Triclinic MgCd2ZnTeS3 from first principles

This crystal was derived from MgCd2ZnTe4 (I-4; itself made from CdZnTe2 by substitution) by replacing 75% of the Te by S in an ordered pattern.

How was it computed?
The geometry is from PBEsol (VASP, 450 eV cutoff). Single-point runs followed with the hybrid HSE06@PBE (GPAW). Values from the machine-learned potential PET-OMat-S follow a separate relaxation.

Computing times, on virtual CPUs of a shared server
Method | k-points | One run
PBEsol (VASP) | 5×5×5 | not given
GLLB-SC (GPAW) | 5×5×5 | 4.6 min on 2 CPUs
HSE06@PBE (GPAW) | 3×3×3 | 5.3 min on 2 CPUs
PET-OMat-S | n/a | under 1 s on 1 CPU
One run is the wall time to compute the 8-atom cell from scratch, at fixed geometry with those k-points, plus any analysis of its bands, orbitals and charges, which differs between methods.

Spin-orbit coupling is left out of the properties listed below, though the crystal holds Te. The formation energy's elemental references include the S8 molecule.

Where are the atoms?
The crystal is triclinic (P1). Its primitive cell in POSCAR format:
MgCd2ZnTeS3
1.0
-2.935 2.8833 5.7939
2.8884 -2.9509 5.8044
2.9578 2.9736 -5.8276
Mg Zn Cd S Te
1 1 2 3 1
Direct
0.0142 0.9671 0.0053
0.7382 0.2427 0.4626
0.2703 0.775 0.5345
0.4806 0.5145 0.0057
0.6383 0.6123 0.5065
0.1018 0.1326 0.4902
0.3867 0.901 0.0272
0.8701 0.3547 0.9679

What does the calculation predict?
Band gap (eV): PBEsol gives 1.34, HSE06@PBE gives 2.33
Formation energy (eV/atom): PBEsol gives −0.744, PET-OMat-S gives −0.774
Volume per atom (Å³): PBEsol gives 24.82, PET-OMat-S gives 26.05
Bulk modulus (GPa): PET-OMat-S gives 50

In PBEsol the gap is direct; the valence edge is mainly S p and Te p; the conduction edge is mainly S s and Cd s.

What is known of its stability?
At 0 K, PET-OMat-S finds no imaginary vibration in a supercell of 64 atoms. Its PBEsol energy of mixing from MgCd2ZnTe4 and MgCd2ZnS4 in the I-4 structure is +25 meV/atom.